Relaxed structures: Ag

A uniaxial stress strained pure Ag along [1-100]. Positive strain is tensile. The atoms and the rest of the lattice relaxed, so that the only stress is the imposed one.

Ag (P63/mmc), +1% uniaxial strain along [1-100], relaxed in PBEsol (our DFT code):
{"group": "Cmcm", "cell": {"a": 2.857, "b": 5.024, "c": 4.673}, "sites": [["Ag", "4c", 0, 0.3352, 0.25]]}

Ag (P63/mmc), +1% uniaxial strain along [1-100], relaxed in revPBE (SIESTA):
{"group": "Cmcm", "cell": {"a": 2.945, "b": 5.172, "c": 4.812}, "sites": [["Ag", "4c", 0, 0.3356, 0.25]]}

Ag (P63/mmc), +2% uniaxial strain along [1-100], relaxed in PBEsol (our DFT code):
{"group": "Cmcm", "cell": {"a": 2.842, "b": 5.073, "c": 4.665}, "sites": [["Ag", "4c", 0, 0.337, 0.25]]}

Ag (P63/mmc), +2% uniaxial strain along [1-100], relaxed in revPBE (SIESTA):
{"group": "Cmcm", "cell": {"a": 2.932, "b": 5.223, "c": 4.8}, "sites": [["Ag", "4c", 0, 0.3368, 0.25]]}

Ag (P63/mmc), +3% uniaxial strain along [1-100], relaxed in PBEsol (our DFT code):
{"group": "Cmcm", "cell": {"a": 2.826, "b": 5.123, "c": 4.657}, "sites": [["Ag", "4c", 0, 0.3388, 0.25]]}

Ag (P63/mmc), +3% uniaxial strain along [1-100], relaxed in r2SCAN (our DFT code):
{"group": "Cmcm", "cell": {"a": 2.871, "b": 5.189, "c": 4.7}, "sites": [["Ag", "4c", 0, 0.3385, 0.25]]}

Ag (P63/mmc), +3% uniaxial strain along [1-100], relaxed in revPBE (SIESTA):
{"group": "Cmcm", "cell": {"a": 2.919, "b": 5.275, "c": 4.79}, "sites": [["Ag", "4c", 0, 0.3387, 0.25]]}

Ag (P63/mmc), +3% uniaxial strain along [1-100], other dimensions held, relaxed in PBEsol (our DFT code):
{"group": "Cmcm", "cell": {"a": 2.872, "b": 5.123, "c": 4.681}, "sites": [["Ag", "4c", 0, 0.3369, 0.25]]}

Ag (P63/mmc), +3% uniaxial strain along [1-100], other dimensions held, relaxed in revPBE (SIESTA):
{"group": "Cmcm", "cell": {"a": 2.957, "b": 5.275, "c": 4.821}, "sites": [["Ag", "4c", 0, 0.3373, 0.25]]}
